Fe2Sb3O7 (Cmc21)

The starting structure is that of Mn2Bi3O7 (Cmc21), with Mn replaced by Fe, and Bi replaced by Sb.

Method
VASP relaxed the atoms and the lattice in PBE+U, with PBE PAW potentials (O, Fe_pv, Sb), a 520 eV cutoff, Gaussian smearing of 0.05 eV, U = 5.3 eV on Fe d and 4×4×4 k-points along the computed cell's own vectors. r2SCAN was run once at that geometry, with no U, from the same starting spins. The spins are collinear and spin–orbit coupling is left out, so no moment has an orbital part. An atom's moment is the part within a sphere round it, so the atoms' moments needn't add up to the cell's. In a test, such moments on V to Ni lay typically 0.2 to 0.4 μB from measured ordered moments. In a test, a search of spin orders like the one below ended with antiparallel spins for three in four known antiferromagnets, and with parallel ones for seven in eight ferromagnets.

Computing times, on virtual CPUs of a shared server
Method | k-points | Work | Runs | Total CPU time
PBE+U (VASP) | 4×4×4 | 1 cell of 24 atoms, relaxed | 14 | 42 h
r2SCAN (VASP) | 4×4×4 | 1 cell of 24 atoms, fixed geometry | 1 | 4.2 h
A total includes any relaxation, mostly from another method's geometry, and further runs for band edges, spin states, other properties or references, whose cells and meshes can differ.

A machine-learned potential finds that the relaxed structure, once disturbed, distorts and gains about 57 meV per atom or more. In a metal, r2SCAN tends to overstate moments. The PBE+U formation energy is against the pure elements, each relaxed by the same method but with no U on Fe. It includes the fitted corrections of Wang et al. (2021) that the Materials Project uses: −0.687 eV for each O and −2.256 eV for each Fe. In a test on known compounds, such values lay typically 0.05 eV per atom from measured enthalpies, and over 0.18 in one case of ten. It doesn't show whether the crystal is stable against other compounds.

Structure
The crystal is orthorhombic (Cmc21). Its 24-atom cell in extended XYZ format, in Å:
24
Lattice="9.8661 -2.8783 0 9.8661 2.8783 0 0 0 6.005" pbc="T T T"
O 9.866 -1.673 2.819
O 9.866 1.673 5.822
O 4.352 0.657 3.039
O 15.38 0.657 3.039
O 15.38 -0.657 0.037
O 4.352 -0.657 0.037
O 12.772 0.036 4.507
O 6.96 0.036 4.507
O 6.96 -0.036 1.504
O 12.772 -0.036 1.504
O 1.861 -0.075 4.324
O 17.871 -0.075 4.324
O 17.871 0.075 1.322
O 1.861 0.075 1.322
Fe 12.07 1.456 5.974
Fe 7.662 1.456 5.974
Fe 7.662 -1.456 2.971
Fe 12.07 -1.456 2.971
Sb 9.866 2.088 3.736
Sb 9.866 -2.088 0.733
Sb 13.523 -1.394 5.991
Sb 6.209 -1.394 5.991
Sb 6.209 1.394 2.989
Sb 13.523 1.394 2.989

Spin moments in μB, in the same order of atoms:
PBE+U: 0.00 0.00 −0.01 0.01 −0.01 0.01 0.00 0.00 0.00 0.00 0.00 0.00 0.00 0.00 3.73 −3.73 3.73 −3.73 0.00 0.00 0.00 0.00 0.00 0.00
r2SCAN: 0.00 0.00 −0.04 0.04 −0.04 0.04 0.01 −0.01 0.01 −0.01 −0.02 0.02 −0.02 0.02 3.77 −3.76 3.77 −3.76 0.00 0.00 −0.01 0.01 −0.01 0.01

Results
Net spin moment of the 24-atom cell: PBE+U gives 0.00 μB, r2SCAN gives 0.00 μB
Formation energy: PBE+U gives −1.526 eV/atom
Volume: PBE+U gives 14.21 Å³ per atom

In PBE+U the state given has antiparallel spins that cancel, and no gap or one of under 0.1 eV. Its spins started with sizes of 5 μB on Fe. The crystal was first relaxed from a start with parallel spins, and two other patterns of signs were then tried at that geometry. The lower lay 22 meV per atom of Fe below the first state, so it was relaxed in its turn and is the one given. The first had parallel spins, with a net moment of 15.41 μB for this cell. An order that wasn't tried may lie lower. The relaxation kept the symmetry of the atoms and their starting spins. Any distortions of under 0.02 Å were then averaged out.